Relaxed structures: YPt2In

Films of YPt2In with (010) faces were cut to different thicknesses. Each has the bulk's composition, and bare surfaces. Indices refer to the conventional cell of the ordered crystal (P21/m). The in-plane lattice was held at the bulk's, and all atoms relaxed.

YPt2In (P21/m), relaxed in PBEsol:
{"group": "P2_1/m", "cell": {"a": 5.614, "b": 4.362, "c": 6.838, "beta": 110.04}, "sites": [["In", "2e", 0.1731, 0.75, 0.909], ["Pt", "2e", 0.3325, 0.25, 0.7364], ["Pt", "2e", 0.3423, 0.25, 0.1759], ["Y", "2e", 0.2276, 0.75, 0.4278]]}

The (010) surface of YPt2In (P21/m), 4.4 Å film, relaxed in r2SCAN:
8
Lattice="6.9853 0.014 0 -1.9521 5.3346 0 0 0 15.1782" pbc="T T F"
Y 3.005 1.341 6.404
Pt 0.837 3.459 6.423
Pt 3.22 4.557 6.423
In -0.488 1.334 7.308
In -1.464 4.001 7.87
Pt 1.813 0.791 8.755
Pt 4.196 1.89 8.755
Y 2.029 4.008 8.774

The (010) surface of YPt2In (P21/m), 4.4 Å film, relaxed in PBEsol:
8
Lattice="6.8379 -0.0023 0 -1.9233 5.275 0 0 0 15.1782" pbc="T T F"
Y 2.938 1.318 6.418
Pt 0.783 3.456 6.4
Pt 3.17 4.454 6.4
In -0.481 1.319 7.261
In -1.442 3.956 7.918
Pt 1.745 0.818 8.778
Pt 4.132 1.817 8.778
Y 1.977 3.955 8.76

The (010) surface of YPt2In (P21/m), 6.5 Å film, relaxed in r2SCAN:
12
Lattice="6.9853 0.014 0 -1.9521 5.3346 0 0 0 17.3565" pbc="T T F"
In 6.008 1.076 6.465
Y 2.563 1.233 6.64
Pt 0.622 3.543 6.606
Pt 4.354 3.612 6.572
Pt 0.657 1.601 8.678
Pt 4.447 1.738 8.678
Y 2.492 4.149 8.678
In -0.99 4.212 8.678
Y 2.563 1.233 10.717
Pt 0.622 3.543 10.75
Pt 4.354 3.612 10.784
In 6.008 1.076 10.891

The (010) surface of YPt2In (P21/m), 6.5 Å film, relaxed in PBEsol:
12
Lattice="6.8379 -0.0023 0 -1.9233 5.275 0 0 0 17.3565" pbc="T T F"
In 5.862 1.046 6.437
Y 2.493 1.206 6.633
Pt 0.613 3.484 6.586
Pt 4.27 3.558 6.552
Pt 0.609 1.601 8.678
Pt 4.352 1.724 8.678
Y 2.445 4.094 8.678
In -0.963 4.178 8.678
Y 2.493 1.206 10.723
Pt 0.613 3.484 10.77
Pt 4.27 3.558 10.805
In 5.862 1.046 10.919

The (010) surface of YPt2In (P21/m), 8.7 Å film, relaxed in r2SCAN:
16
Lattice="6.9853 0.014 0 -1.9521 5.3346 0 0 0 19.5347" pbc="T T F"
In 6.032 1.082 6.443
Y 2.55 1.32 6.63
Pt 0.598 3.642 6.6
Pt 4.395 3.661 6.619
Pt 0.631 1.77 8.685
Pt 4.496 1.806 8.66
Y 2.489 4.187 8.662
In -0.963 4.377 8.706
In 5.996 0.972 10.828
Pt 4.402 3.579 10.85
Y 2.544 1.161 10.872
Pt 0.537 3.543 10.875
Pt 0.638 1.687 12.916
Pt 4.435 1.707 12.935
Y 2.483 4.029 12.905
In -0.999 4.267 13.091

The (010) surface of YPt2In (P21/m), 8.7 Å film, relaxed in PBEsol:
16
Lattice="6.8379 -0.0023 0 -1.9233 5.275 0 0 0 19.5347" pbc="T T F"
In 5.867 1.248 6.355
Pt 0.983 3.563 6.573
Pt 3.945 3.683 6.582
Y 2.56 1.176 6.672
In -0.948 4.239 8.527
Pt 0.536 1.688 8.625
Pt 4.422 1.82 8.697
Y 2.477 4.143 8.835
Y 2.438 1.13 10.699
Pt 0.493 3.453 10.838
Pt 4.378 3.585 10.91
In 5.863 1.034 11.007
Y 2.355 4.097 12.862
Pt 0.97 1.59 12.952
Pt 3.932 1.71 12.962
In -0.952 4.024 13.179

The (010) surface of YPt2In (P21/m), 10.9 Å film, relaxed in r2SCAN:
20
Lattice="6.9853 0.014 0 -1.9521 5.3346 0 0 0 21.713" pbc="T T F"
In 6.008 1.284 6.426
Pt 0.98 3.554 6.564
Pt 3.984 3.722 6.612
Y 2.635 1.159 6.662
In -0.982 4.222 8.472
Pt 0.634 1.646 8.668
Pt 4.452 1.767 8.696
Y 2.466 4.118 8.854
In 6.021 0.925 10.856
Y 2.499 1.135 10.856
Pt 0.423 3.471 10.856
Pt 4.534 3.545 10.856
Y 2.466 4.118 12.859
Pt 0.634 1.646 13.045
Pt 4.452 1.767 13.017
In -0.982 4.222 13.241
Y 2.635 1.159 15.051
Pt 0.98 3.554 15.149
Pt 3.984 3.722 15.101
In 6.008 1.284 15.287

The (010) surface of YPt2In (P21/m), 10.9 Å film, relaxed in PBEsol:
20
Lattice="6.8379 -0.0023 0 -1.9233 5.275 0 0 0 21.713" pbc="T T F"
In 5.875 1.28 6.387
Pt 0.983 3.482 6.538
Y 2.565 1.105 6.637
Pt 3.875 3.671 6.585
In -0.965 4.18 8.469
Pt 0.603 1.641 8.666
Pt 4.351 1.748 8.676
Y 2.414 4.066 8.853
In 5.875 0.897 10.856
Y 2.443 1.125 10.856
Pt 0.417 3.43 10.856
Pt 4.438 3.479 10.856
Y 2.414 4.066 12.86
Pt 0.603 1.641 13.047
Pt 4.351 1.748 13.037
In -0.965 4.18 13.244
Y 2.565 1.105 15.076
Pt 3.875 3.671 15.128
Pt 0.983 3.482 15.175
In 5.875 1.28 15.326
